Relaxed structures: InGaAs2

In InGaAs2, one Ga atom in 7 was replaced by Si, Cd or Sn. All runs used one cell of 28 atoms, in which the atoms and the lattice relaxed.

InGaAs2 (R3m), relaxed in r2SCAN+D3(BJ):
{"group": "R3m", "cell": {"a": 4.142, "c": 20.378}, "sites": [["As", "3a", 0, 0, 0.0054], ["As", "3a", 0, 0, 0.4953], ["Ga", "3a", 0, 0, 0.1249], ["In", "3a", 0, 0, 0.6243]]}

Si substituting for Ga in InGaAs2 (R3m), 1 in 7, relaxed in r2SCAN:
{"group": "R3", "cell": {"a": 11.043, "c": 20.469}, "sites": [["As", "3a", 0, 0, 0.4196], ["As", "3a", 0, 0, 0.9335], ["As", "9b", 0.0475, 0.8089, 0.0896], ["As", "9b", 0.0494, 0.8126, 0.5993], ["As", "9b", 0.1416, 0.4291, 0.4241], ["As", "9b", 0.1476, 0.4343, 0.9345], ["Ga", "9b", 0.045, 0.8069, 0.97], ["Ga", "9b", 0.1454, 0.4286, 0.3045], ["In", "3a", 0, 0, 0.8048], ["In", "9b", 0.0485, 0.8093, 0.47], ["In", "9b", 0.1447, 0.4311, 0.8042], ["Si", "3a", 0, 0, 0.3033]]}

Si substituting for Ga in InGaAs2 (R3m), 1 in 7, relaxed in PBEsol:
{"group": "R3", "cell": {"a": 11.01, "c": 20.415}, "sites": [["As", "3a", 0, 0, 0.0664], ["As", "3a", 0, 0, 0.5802], ["As", "9b", 0.0455, 0.2375, 0.2424], ["As", "9b", 0.0464, 0.2321, 0.7322], ["As", "9b", 0.1421, 0.7141, 0.5772], ["As", "9b", 0.1463, 0.7166, 0.0674], ["Ga", "9b", 0.0507, 0.2383, 0.3622], ["Ga", "9b", 0.1402, 0.7118, 0.6969], ["In", "3a", 0, 0, 0.1951], ["In", "9b", 0.0467, 0.2351, 0.8623], ["In", "9b", 0.1427, 0.7153, 0.1967], ["Si", "3a", 0, 0, 0.6967]]}

Si substituting for Ga in InGaAs2 (R3m), 1 in 7, relaxed in r2SCAN+D3(BJ):
{"group": "R3", "cell": {"a": 10.98, "c": 20.381}, "sites": [["As", "3a", 0, 0, 0.0664], ["As", "3a", 0, 0, 0.5805], ["As", "9b", 0.0458, 0.2376, 0.2427], ["As", "9b", 0.0467, 0.2325, 0.7321], ["As", "9b", 0.1423, 0.7142, 0.5772], ["As", "9b", 0.1459, 0.716, 0.0673], ["Ga", "9b", 0.05, 0.2381, 0.3623], ["Ga", "9b", 0.1404, 0.7118, 0.6968], ["In", "3a", 0, 0, 0.195], ["In", "9b", 0.0469, 0.2356, 0.8622], ["In", "9b", 0.1426, 0.7151, 0.1965], ["Si", "3a", 0, 0, 0.6967]]}

Cd substituting for Ga in InGaAs2 (R3m), 1 in 7, relaxed in r2SCAN:
{"group": "R3", "cell": {"a": 11.032, "c": 20.637}, "sites": [["As", "3a", 0, 0, 0.3617], ["As", "3a", 0, 0, 0.8563], ["As", "9b", 0.0436, 0.8051, 0.0294], ["As", "9b", 0.0482, 0.8108, 0.5188], ["As", "9b", 0.1327, 0.4152, 0.36], ["As", "9b", 0.1453, 0.4282, 0.85], ["Cd", "3a", 0, 0, 0.7298], ["Ga", "9b", 0.048, 0.812, 0.3993], ["Ga", "9b", 0.1403, 0.431, 0.7309], ["In", "3a", 0, 0, 0.2331], ["In", "9b", 0.0468, 0.8091, 0.9015], ["In", "9b", 0.1401, 0.4241, 0.2332]]}

Cd substituting for Ga in InGaAs2 (R3m), 1 in 7, relaxed in PBEsol:
{"group": "R3", "cell": {"a": 10.991, "c": 20.577}, "sites": [["As", "3a", 0, 0, 0.427], ["As", "3a", 0, 0, 0.9332], ["As", "9b", 0.0437, 0.8052, 0.6008], ["As", "9b", 0.0483, 0.8109, 0.0902], ["As", "9b", 0.1338, 0.4165, 0.9316], ["As", "9b", 0.1454, 0.4281, 0.4214], ["Cd", "3a", 0, 0, 0.3011], ["Ga", "9b", 0.0479, 0.8119, 0.9707], ["Ga", "9b", 0.1403, 0.4309, 0.3021], ["In", "3a", 0, 0, 0.8047], ["In", "9b", 0.0467, 0.8093, 0.4731], ["In", "9b", 0.14, 0.4239, 0.8048]]}

Cd substituting for Ga in InGaAs2 (R3m), 1 in 7, relaxed in r2SCAN+D3(BJ):
{"group": "R3", "cell": {"a": 10.974, "c": 20.542}, "sites": [["As", "3a", 0, 0, 0.3618], ["As", "3a", 0, 0, 0.8561], ["As", "9b", 0.0435, 0.8051, 0.0294], ["As", "9b", 0.0483, 0.8108, 0.5187], ["As", "9b", 0.1326, 0.4151, 0.3601], ["As", "9b", 0.1454, 0.4282, 0.8499], ["Cd", "3a", 0, 0, 0.7295], ["Ga", "9b", 0.0478, 0.8119, 0.3993], ["Ga", "9b", 0.1403, 0.4311, 0.7308], ["In", "3a", 0, 0, 0.2333], ["In", "9b", 0.0468, 0.8091, 0.9016], ["In", "9b", 0.1401, 0.4241, 0.2333]]}

Sn substituting for Ga in InGaAs2 (R3m), 1 in 7, relaxed in r2SCAN:
{"group": "R3", "cell": {"a": 11.132, "c": 20.558}, "sites": [["As", "3a", 0, 0, 0.0667], ["As", "3a", 0, 0, 0.5703], ["As", "9b", 0.0482, 0.2371, 0.2441], ["As", "9b", 0.0525, 0.2572, 0.735], ["As", "9b", 0.1405, 0.711, 0.0664], ["As", "9b", 0.1438, 0.7146, 0.5759], ["Ga", "9b", 0.0431, 0.2323, 0.3635], ["Ga", "9b", 0.143, 0.709, 0.6955], ["In", "3a", 0, 0, 0.1959], ["In", "9b", 0.0487, 0.2409, 0.8638], ["In", "9b", 0.14, 0.7153, 0.1952], ["Sn", "3a", 0, 0, 0.6988]]}

Sn substituting for Ga in InGaAs2 (R3m), 1 in 7, relaxed in PBEsol:
{"group": "R3", "cell": {"a": 11.097, "c": 20.511}, "sites": [["As", "3a", 0, 0, 0.0669], ["As", "3a", 0, 0, 0.5697], ["As", "9b", 0.0479, 0.237, 0.244], ["As", "9b", 0.0521, 0.2553, 0.7351], ["As", "9b", 0.1413, 0.7122, 0.0665], ["As", "9b", 0.1437, 0.7148, 0.576], ["Ga", "9b", 0.0444, 0.2329, 0.3635], ["Ga", "9b", 0.1426, 0.709, 0.6957], ["In", "3a", 0, 0, 0.1958], ["In", "9b", 0.0487, 0.2402, 0.864], ["In", "9b", 0.1398, 0.7157, 0.1951], ["Sn", "3a", 0, 0, 0.6979]]}

Sn substituting for Ga in InGaAs2 (R3m), 1 in 7, relaxed in r2SCAN+D3(BJ):
{"group": "R3", "cell": {"a": 11.077, "c": 20.452}, "sites": [["As", "3a", 0, 0, 0.4294], ["As", "3a", 0, 0, 0.9334], ["As", "9b", 0.0441, 0.807, 0.6002], ["As", "9b", 0.048, 0.8105, 0.0908], ["As", "9b", 0.1283, 0.4089, 0.9318], ["As", "9b", 0.1445, 0.4296, 0.4225], ["Ga", "9b", 0.042, 0.8095, 0.9712], ["Ga", "9b", 0.144, 0.4345, 0.3031], ["In", "3a", 0, 0, 0.8043], ["In", "9b", 0.0487, 0.8067, 0.4715], ["In", "9b", 0.1412, 0.4257, 0.803], ["Sn", "3a", 0, 0, 0.3008]]}
